Relaxed structures: RhAu4

Films of RhAu4 were cut with (100), (110) or (101) faces. Each has the bulk's composition, and bare surfaces. Indices refer to the conventional cell of the ordered crystal (I4/m). On the cubic axes of the simpler crystal in which Rh and Au aren't told apart, (100) is of the type {310}, (110) is of the type {210} and (101) is of the type {531}. The in-plane lattice was held at the bulk's, and all atoms relaxed.

RhAu4 (I4/m), relaxed in PBEsol:
{"group": "I4/m", "cell": {"a": 6.349, "c": 4.039}, "sites": [["Au", "8h", 0.102, 0.7023, 0.5], ["Rh", "2a", 0, 0, 0]]}

The (100) surface of RhAu4 (I4/m), 9.5 Å film, relaxed in r2SCAN:
15
Lattice="4.0811 0 0 0 6.4036 0 0 0 21.9127" pbc="T T F"
Au 2.041 0.519 6.609
Au 0 4.999 7.095
Rh 2.041 3.256 7.811
Au 0 1.425 8.214
Au 2.041 5.741 9.105
Au 0 3.856 9.701
Au 2.041 1.885 10.243
Rh 0 0 10.956
Au 2.041 4.519 11.67
Au 0 2.548 12.211
Au 2.041 0.662 12.808
Au 0 4.979 13.698
Rh 2.041 3.147 14.102
Au 0 1.404 14.818
Au 2.041 5.885 15.303

The (100) surface of RhAu4 (I4/m), 9.5 Å film, relaxed in PBEsol:
15
Lattice="4.0392 0 0 0 6.3486 0 0 0 21.9127" pbc="T T F"
Au 2.02 0.557 6.649
Au 0 4.983 7.137
Rh 2.02 3.215 7.83
Au 0 1.379 8.292
Au 2.02 5.693 9.108
Au 0 3.82 9.703
Au 2.02 1.876 10.266
Rh 0 0 10.956
Au 2.02 4.473 11.646
Au 0 2.529 12.21
Au 2.02 0.656 12.805
Au 0 4.969 13.621
Rh 2.02 3.133 14.083
Au 0 1.366 14.776
Au 2.02 5.791 15.264

The (110) surface of RhAu4 (I4/m), 13.5 Å film, relaxed in r2SCAN:
15
Lattice="4.9666 0.0001 0 -1.6768 3.7207 0 0 0 25.5618" pbc="T T F"
Au 2.623 3.42 6.59
Au 1.756 0.792 7.277
Rh -0.771 1.891 8.25
Au 1.644 2.979 9.156
Au 0.818 0.369 10.041
Au 3.33 1.501 10.979
Au 0.813 2.605 11.893
Rh 0 0 12.781
Au 2.477 1.116 13.669
Au -0.04 2.22 14.583
Au 2.472 3.352 15.521
Au 1.646 0.742 16.406
Rh 4.061 1.83 17.312
Au 1.533 2.929 18.285
Au 0.667 0.3 18.972

The (110) surface of RhAu4 (I4/m), 13.5 Å film, relaxed in PBEsol:
15
Lattice="4.9225 0.0032 0 -1.6596 3.6825 0 0 0 25.5618" pbc="T T F"
Au 2.579 3.377 6.645
Au 1.729 0.779 7.331
Rh -0.768 1.869 8.282
Au 1.627 2.948 9.192
Au 0.809 0.365 10.067
Au 3.298 1.486 10.992
Au 0.807 2.579 11.9
Rh 0 0 12.781
Au 2.456 1.107 13.661
Au -0.035 2.199 14.57
Au 2.454 3.321 15.495
Au 1.636 0.737 16.37
Rh 4.031 1.817 17.28
Au 1.534 2.907 18.23
Au 0.684 0.308 18.917

The (101) surface of RhAu4 (I4/m), 10.2 Å film, relaxed in r2SCAN:
15
Lattice="4.9666 0.0001 0 -0.8384 4.8953 0 0 0 22.5356" pbc="T T F"
Au 2.442 3.873 6.588
Au 0.756 0.205 7.086
Rh 3.204 1.419 7.845
Au 0.709 2.633 8.413
Au 3.23 3.911 9.23
Au 1.63 0.303 9.892
Au 4.108 1.584 10.569
Rh 1.613 2.828 11.268
Au 4.084 4.073 11.967
Au 2.433 0.459 12.644
Au -0.004 1.745 13.306
Au 2.516 3.023 14.123
Rh 0.021 4.238 14.69
Au 3.308 0.556 15.45
Au 0.784 1.783 15.948

The (101) surface of RhAu4 (I4/m), 10.2 Å film, relaxed in PBEsol:
15
Lattice="4.9225 0.0012 0 -0.8298 4.852 0 0 0 22.5356" pbc="T T F"
Au 2.421 3.843 6.64
Au 0.752 0.205 7.141
Rh 3.183 1.419 7.871
Au 0.712 2.621 8.452
Au 3.209 3.887 9.254
Au 1.616 0.304 9.905
Au 4.07 1.57 10.574
Rh 1.599 2.804 11.268
Au 4.051 4.039 11.961
Au 2.411 0.452 12.631
Au -0.011 1.721 13.282
Au 2.486 2.987 14.083
Rh 0.015 4.188 14.665
Au 3.276 0.551 15.395
Au 0.777 1.765 15.896
